Relaxed structures: RbHSeO4

The amount of F in RbHSeO4 was varied, by putting it in place of one O atom (site 5 of 12) in cells of 42 and 21 atoms. In each cell the atoms and the lattice relaxed.

F substituting for O (site 5 of 12) in RbHSeO4 (P1), 4.17% F, spin-polarized, relaxed in HSE06:
42
Lattice="-4.6855 7.8608 0.1656 -4.6828 -7.7577 -0.1052 2.158 -3.7884 9.7412" pbc="T T T"
Se -5.229 -3.74 -0.023
Rb -0.055 0.042 0
Rb -4.664 0.126 0.059
Se -5.252 4.12 0.171
O -4.083 -4.794 0.472
O -4.066 3.107 0.66
O -5.846 -2.911 1.216
O -1.247 -2.979 1.253
O -1.99 0.858 2.055
O -6.671 0.976 2.083
O -8.523 -0.832 2.795
O -3.863 -0.881 2.863
Rb -3.162 -3.832 3.257
Se -2.629 0.085 3.319
Se -7.366 0.198 3.313
H -0.572 -0.928 3.447
Rb -3.071 3.97 3.359
H -5.297 -0.776 3.544
O -1.445 -0.999 3.952
O -6.168 -0.803 4.051
O -3.2 -6.702 4.339
O -3.012 1.053 4.557
O -0.772 -4.369 5.031
O -5.662 -4.029 5.349
O 0.845 -2.355 5.761
O -3.972 -2.09 6.056
Se -0.425 -3.306 6.24
Rb -5.229 -6.872 6.494
Se -5.131 -3.123 6.575
H -7.256 -2.211 6.583
Rb -5.177 0.844 6.602
H -2.912 -1.717 6.919
O -6.398 -2.114 7.141
F -2.117 -1.45 7.451
O -0.094 -4.095 7.641
O -4.68 -3.986 7.86
O -2.576 -6.61 8.485
O -2.622 1.322 8.726
O -4.317 -8.517 9.051
O -4.298 -0.684 9.205
H -0.497 -0.676 9.675
H -5.16 -0.646 9.725

F substituting for O (site 5 of 12) in RbHSeO4 (P1), 4.17% F, spin-polarized, relaxed in PBEsol:
42
Lattice="-4.619 7.6897 0.1436 -4.5758 -7.5644 -0.0843 2.1281 -3.7306 9.6242" pbc="T T T"
Se -5.114 -3.621 -0.008
Rb -4.561 0.138 0.04
Se -5.164 4.015 0.137
O -3.956 -4.694 0.518
O -3.949 2.997 0.645
O -5.739 -2.791 1.248
O -1.202 -2.889 1.261
O -1.904 0.903 2.026
O -6.537 0.996 2.026
O -3.798 -0.877 2.783
O -8.389 -0.835 2.765
Rb -3.122 -3.732 3.244
Se -2.558 0.109 3.29
Se -7.201 0.207 3.287
Rb -3.036 3.88 3.315
H -0.466 -0.921 3.411
H -5.09 -0.781 3.468
O -1.376 -0.982 3.954
O -5.996 -0.82 4.009
O -3.101 -6.517 4.354
O -2.998 1.075 4.531
O -0.754 -4.214 4.972
O -5.553 -3.941 5.236
O 0.833 -2.151 5.733
O -3.869 -1.994 5.958
Se -0.46 -3.183 6.244
Rb -5.114 -6.74 6.426
H -7.412 -2.091 6.425
Se -5.081 -3.042 6.516
Rb -5.087 0.794 6.521
H -2.965 -1.808 6.723
O -6.323 -2.051 7.086
F -2.024 -1.601 7.352
O -0.003 -4.014 7.596
O -4.548 -3.95 7.765
O -2.446 -6.414 8.394
O -2.556 1.269 8.549
O 0.35 -0.783 8.997
O -4.242 -0.759 9.068
Rb -2.442 -11.255 9.538
H -0.552 -0.705 9.544
H -5.144 -0.691 9.612

F substituting for O (site 5 of 12) in RbHSeO4 (P1), 4.17% F, spin-polarized, relaxed in r2SCAN:
42
Lattice="-4.6348 7.6451 0.1708 -4.6288 -7.5432 -0.0873 2.1096 -3.6902 9.6086" pbc="T T T"
Se -5.18 -3.626 -0.003
Rb -4.568 0.122 0.05
Se -5.217 4.011 0.16
O -4.041 -4.679 0.541
O -4.026 3.011 0.696
O -5.82 -2.762 1.21
O -1.282 -2.83 1.21
O -1.928 0.915 2.064
O -6.561 0.996 2.088
O -8.438 -0.835 2.734
O -3.814 -0.875 2.781
Rb -3.155 -3.734 3.239
Se -2.594 0.096 3.296
Se -7.273 0.181 3.293
Rb -3.05 3.849 3.315
H -0.543 -0.944 3.414
H -5.213 -0.819 3.502
O -1.411 -1.005 3.944
O -6.084 -0.865 4.021
O -3.162 -6.533 4.346
O -3.014 1.029 4.557
O -0.764 -4.241 4.908
O -5.654 -3.936 5.277
O 0.812 -2.178 5.667
O -3.915 -2.016 5.96
Se -0.448 -3.175 6.137
Rb -5.165 -6.735 6.426
Se -5.099 -3.034 6.503
H -7.213 -2.069 6.512
Rb -5.13 0.82 6.526
H -2.909 -1.684 6.861
O -6.351 -1.994 7.089
F -2.118 -1.444 7.442
O -0.087 -3.977 7.533
O -4.642 -3.903 7.79
O -2.551 -6.425 8.354
O -2.627 1.28 8.55
O 0.319 -0.792 9.016
O -4.304 -0.737 9.073
H -0.546 -0.7 9.544
Rb 2.061 -3.647 9.593
H -5.161 -0.687 9.613

F substituting for O (site 5 of 12) in RbHSeO4 (P1), 4.17% F, spin-polarized, relaxed in r2SCAN+D3(BJ):
42
Lattice="-4.5995 7.5535 0.1705 -4.5873 -7.4491 -0.086 2.0919 -3.6456 9.5311" pbc="T T T"
Se -5.148 -3.577 -0.005
Rb -4.507 0.11 0.044
Se -5.19 3.967 0.153
O -4.013 -4.622 0.561
O -4.003 2.974 0.708
O -1.297 -2.767 1.19
O -5.792 -2.694 1.192
O -1.889 0.939 2.057
O -6.481 1.012 2.076
O -3.774 -0.864 2.739
O -8.363 -0.823 2.697
Rb -3.144 -3.693 3.219
Se -2.56 0.106 3.274
Se -7.197 0.184 3.27
Rb -3.026 3.8 3.291
H -0.516 -0.944 3.386
H -5.145 -0.825 3.47
O -1.385 -0.998 3.922
O -6.017 -0.872 3.991
O -3.124 -6.45 4.329
O -2.993 1.024 4.539
O -0.759 -4.188 4.848
O -5.615 -3.899 5.232
O 0.8 -2.115 5.616
O -3.871 -1.986 5.907
Se -0.454 -3.125 6.08
Rb -5.112 -6.658 6.376
Se -5.059 -2.998 6.457
H -7.17 -2.022 6.464
Rb -5.09 0.815 6.471
H -2.885 -1.664 6.811
O -6.304 -1.959 7.046
F -2.095 -1.434 7.405
O -0.083 -3.931 7.471
O -4.598 -3.869 7.741
O -2.528 -6.348 8.267
O -2.611 1.268 8.461
O 0.301 -0.803 8.942
O -4.287 -0.744 8.995
Rb 2.048 -3.609 9.511
H -5.144 -0.696 9.54
H -0.567 -0.709 9.47

F substituting for O (site 5 of 12) in RbHSeO4 (P1), 8.33% F, spin-polarized, relaxed in HSE06 (doubtful: two programs disagree under PBEsol):
21
Lattice="4.6742 -0.014 -0.1133 0.0592 7.9916 0.2696 2.0041 4.3046 9.8764" pbc="T T T"
Se 4.124 4.147 0.104
O 0.633 3.107 0.622
O 3.503 4.846 1.418
O 2.716 8.807 2.223
O 0.891 7.023 3.039
Rb 1.534 3.985 3.348
Se 2.077 8.048 3.495
H 4.159 7.086 3.646
O 3.306 7.049 4.188
O 1.621 9.025 4.702
O 3.857 3.612 5.18
O 5.67 5.399 5.93
Se 4.213 4.714 6.343
Rb 4.023 8.991 6.764
H 1.759 6.25 6.92
F 2.391 6.761 7.479
O 4.288 4.017 7.826
O 1.903 9.506 8.942
O 4.897 7.477 9.264
Rb 6.659 4.421 9.747
H 4.039 7.505 9.799

F substituting for O (site 5 of 12) in RbHSeO4 (P1), 8.33% F, spin-polarized, relaxed in PBEsol (doubtful: two programs disagree under PBEsol):
21
Lattice="4.605 -0.0531 -0.0693 -0.0064 7.6747 0.2535 2.0292 4.0991 9.8004" pbc="T T T"
Se 4.04 3.964 0.086
O 0.624 2.973 0.672
O 3.413 4.781 1.35
O 2.66 0.877 1.985
O 0.778 6.743 2.971
Rb 1.553 3.86 3.326
Se 1.997 7.746 3.494
H 4.105 6.741 3.616
O 3.201 6.675 4.162
O 1.531 8.696 4.739
O 3.852 3.433 5.106
O 5.441 5.458 5.903
Se 4.108 4.501 6.357
Rb 4.007 8.484 6.702
H 1.663 5.901 6.897
F 2.447 6.197 7.557
O 4.418 3.704 7.775
O 1.96 9.074 8.73
O 4.834 7.035 9.219
Rb 6.615 4.147 9.726
H 3.936 7.114 9.772

F substituting for O (site 5 of 12) in RbHSeO4 (P1), 8.33% F, spin-polarized, relaxed in r2SCAN (doubtful: two programs disagree under PBEsol):
21
Lattice="4.6311 -0.0501 -0.0871 -0.0026 7.6359 0.2735 2.0057 4.1046 9.8093" pbc="T T T"
Se 4.052 3.955 0.088
O 0.589 2.975 0.702
O 3.399 4.786 1.319
O 2.695 0.915 2.029
O 0.817 6.721 2.953
Rb 1.557 3.829 3.323
Se 2.007 7.71 3.507
H 4.072 6.694 3.628
O 3.212 6.632 4.167
O 1.536 8.613 4.772
O 3.865 3.413 5.084
O 5.494 5.389 5.881
Se 4.138 4.49 6.307
Rb 4.026 8.456 6.716
H 1.684 5.938 6.961
F 2.381 6.268 7.615
O 4.372 3.721 7.745
O 1.913 9.047 8.752
O 4.828 7.019 9.234
Rb 6.604 4.161 9.703
H 3.969 7.096 9.774

F substituting for O (site 5 of 12) in RbHSeO4 (P1), 8.33% F, spin-polarized, relaxed in r2SCAN+D3(BJ):
21
Lattice="4.5941 -0.0523 -0.0816 -0.0073 7.5297 0.2557 1.9973 4.0268 9.7344" pbc="T T T"
Se 4.005 3.907 0.077
O 0.572 2.937 0.713
O 3.341 4.761 1.285
O 2.694 0.919 2.02
O 0.809 6.614 2.9
Rb 1.556 3.762 3.298
Se 1.997 7.597 3.469
H 4.053 6.57 3.585
O 3.191 6.511 4.126
O 1.521 8.49 4.737
O 3.849 3.343 5.03
O 5.432 5.348 5.839
Se 4.099 4.413 6.262
Rb 4.007 8.31 6.652
H 1.664 5.847 6.915
F 2.377 6.148 7.576
O 4.36 3.635 7.69
O 1.907 8.902 8.652
O 4.781 6.882 9.156
Rb 6.577 4.069 9.634
H 3.922 6.962 9.698
